Crystal record: Sb5AlN3P3 (P3m1)

Sb5AlN3P3 was built from In5AlN3P3 (P3m1; itself made from InN by substitution) by replacing In by Sb.

Method
r2SCAN: meta-GGA DFT (our DFT code), gave the structure
HSE06: hybrid DFT (our DFT code), relaxed for itself
PBEsol: plane-wave DFT (our DFT code), relaxed for itself

Computing times, on virtual CPUs of a shared AMD EPYC server
Method | k-points | One run
r2SCAN (our DFT code) | 9×9×2 | 1.8 min on 1 CPU
PBEsol (our DFT code) | 9×9×2 | 51 s on 1 CPU
TM (VASP) | 9×9×2 | not given
LAK (VASP) | 9×9×2 | not given
sX-LDA (VASP) | 5×5×1 | not given
HSE06 (our DFT code) | 9×9×2 | 3.2 min on 8 CPUs
One run is the wall time to compute the 12-atom cell from scratch, at fixed geometry with those k-points, plus any analysis of its bands, orbitals and charges, which differs between methods.

An atom moved by 1.6 Å as the cell relaxed, so its bonds may not be those that it was built with. A machine-learned potential finds that this structure, once disturbed, distorts and gains at least 96 meV per atom. Spin-orbit coupling is left out of the properties listed below, though the crystal holds Sb. The formation energy's elemental references include orthorhombic P.

Structure
Trigonal, P3m1 (No. 156), with a = 3.812 Å, c = 23.834 Å
N 1b (1/3, 2/3, 0.0772), 1c (2/3, 1/3, 0.7226), 1b (1/3, 2/3, 0.7889)
Al 1b (1/3, 2/3, 0.9984)
P 1c (2/3, 1/3, 0.2488), 1b (1/3, 2/3, 0.4891), 1c (2/3, 1/3, 0.9727)
Sb 1c (2/3, 1/3, 0.0955), 1c (2/3, 1/3, 0.5473), 1b (1/3, 2/3, 0.3072), 1c (2/3, 1/3, 0.8119), 1b (1/3, 2/3, 0.7003)

Properties
Property | Method and value
Band gap (eV) | r2SCAN gives 0.20, HSE06 gives 0.50, PBEsol gives 0.00
Formation energy (eV/atom) | r2SCAN gives 0.259, HSE06 gives 0.322, PBEsol gives 0.269
Volume per atom (Å³) | r2SCAN gives 25.00, HSE06 gives 25.63, PBEsol gives 22.83
Harmonic-mean electron mass (m_e) | HSE06 gives 0.373

Stability
At 0 K, r2SCAN finds a vibration that is very soft or unstable. In r2SCAN it is unstable against its elements.